Relaxed structures: SnGeO2

In SnGeO2, every O atom was replaced by S, Se or Te. Each began in the structure of SnGeO2, and the atoms and the lattice relaxed within its symmetry.

SnGeSe2 (P4mm), unstable to distortion according to a learned potential, relaxed in rev-vdW-DF2 (VASP):
{"group": "P4mm", "cell": {"a": 5.018, "c": 4.11}, "sites": [["Ge", "1b", 0.5, 0.5, 0.7768], ["Se", "2c", 0, 0.5, 0.5228], ["Sn", "1a", 0, 0, 0.1776]]}

SnGeTe2 (P4mm), unstable to distortion according to a learned potential, relaxed in rev-vdW-DF2 (VASP):
{"group": "P4mm", "cell": {"a": 5.316, "c": 4.224}, "sites": [["Ge", "1b", 0.5, 0.5, 0.8208], ["Sn", "1a", 0, 0, 0.137], ["Te", "2c", 0, 0.5, 0.5211]]}
